Relaxed structures: W2MoReS8

Biaxial strain was applied to W2MoReS8 in the (11-20) plane. Positive strain is tensile. The atoms and the rest of the lattice relaxed, so that the only stress is the imposed one.

W2MoReS8 (P3m1), -0.8% biaxial strain in the (11-20) plane, relaxed in PBE+D3(BJ) (GPAW):
{"group": "Cm", "cell": {"a": 5.409, "b": 3.154, "c": 23.856, "beta": 90.0}, "sites": [["Mo", "2a", 0.4998, 0.5, 0.1234], ["Re", "2a", 0.1666, 0.5, 0.8756], ["S", "2a", 0.0009, 0, 0.9414], ["S", "2a", 0.0009, 0, 0.8101], ["S", "2a", 0.0009, 0, 0.3083], ["S", "2a", 0.0009, 0, 0.4407], ["S", "2a", 0.1658, 0.5, 0.5602], ["S", "2a", 0.1658, 0.5, 0.6927], ["S", "2a", 0.1659, 0.5, 0.1891], ["S", "2a", 0.1659, 0.5, 0.0575], ["W", "2a", 0.1669, 0.5, 0.3745], ["W", "2a", 0.4998, 0.5, 0.6264]]}

W2MoReS8 (P3m1), +0.8% biaxial strain in the (11-20) plane, relaxed in PBE+D3(BJ) (GPAW):
{"group": "Cm", "cell": {"a": 5.496, "b": 3.143, "c": 24.241, "beta": 90.0}, "sites": [["Mo", "2a", 0.4997, 0.5, 0.877], ["Re", "2a", 0.3334, 0, 0.1244], ["S", "2a", 0.0007, 0, 0.6905], ["S", "2a", 0.0007, 0, 0.5605], ["S", "2a", 0.0009, 0, 0.0601], ["S", "2a", 0.0009, 0, 0.1883], ["S", "2a", 0.3325, 0, 0.8125], ["S", "2a", 0.3325, 0, 0.9417], ["S", "2a", 0.3326, 0, 0.4382], ["S", "2a", 0.3326, 0, 0.3082], ["W", "2a", 0.3335, 0, 0.6254], ["W", "2a", 0.4999, 0.5, 0.3732]]}

W2MoReS8 (P3m1), +1.6% biaxial strain in the (11-20) plane, relaxed in PBE+D3(BJ) (GPAW):
{"group": "Cm", "cell": {"a": 5.54, "b": 3.138, "c": 24.433, "beta": 90.0}, "sites": [["Mo", "2a", 0.4995, 0.5, 0.8772], ["Re", "2a", 0.3334, 0, 0.1242], ["S", "2a", 0.0014, 0, 0.5611], ["S", "2a", 0.0014, 0, 0.6899], ["S", "2a", 0.0019, 0, 0.0609], ["S", "2a", 0.0019, 0, 0.1874], ["S", "2a", 0.3317, 0, 0.8133], ["S", "2a", 0.3318, 0, 0.9412], ["S", "2a", 0.3318, 0, 0.4375], ["S", "2a", 0.3318, 0, 0.3087], ["W", "2a", 0.3336, 0, 0.6255], ["W", "2a", 0.4996, 0.5, 0.3731]]}

W2MoReS8 (P3m1), +1.6% biaxial strain in the (11-20) plane, other dimensions held, relaxed in PBE+D3(BJ) (GPAW):
{"group": "Cm", "cell": {"a": 5.54, "b": 3.148, "c": 24.433, "beta": 90.0}, "sites": [["Mo", "2a", 0.4996, 0.5, 0.8773], ["Re", "2a", 0.3334, 0, 0.1243], ["S", "2a", 0.0011, 0, 0.6897], ["S", "2a", 0.0011, 0, 0.5611], ["S", "2a", 0.0016, 0, 0.0611], ["S", "2a", 0.0017, 0, 0.1873], ["S", "2a", 0.332, 0, 0.8134], ["S", "2a", 0.332, 0, 0.9413], ["S", "2a", 0.3321, 0, 0.4373], ["S", "2a", 0.3321, 0, 0.3087], ["W", "2a", 0.3336, 0, 0.6254], ["W", "2a", 0.4997, 0.5, 0.373]]}
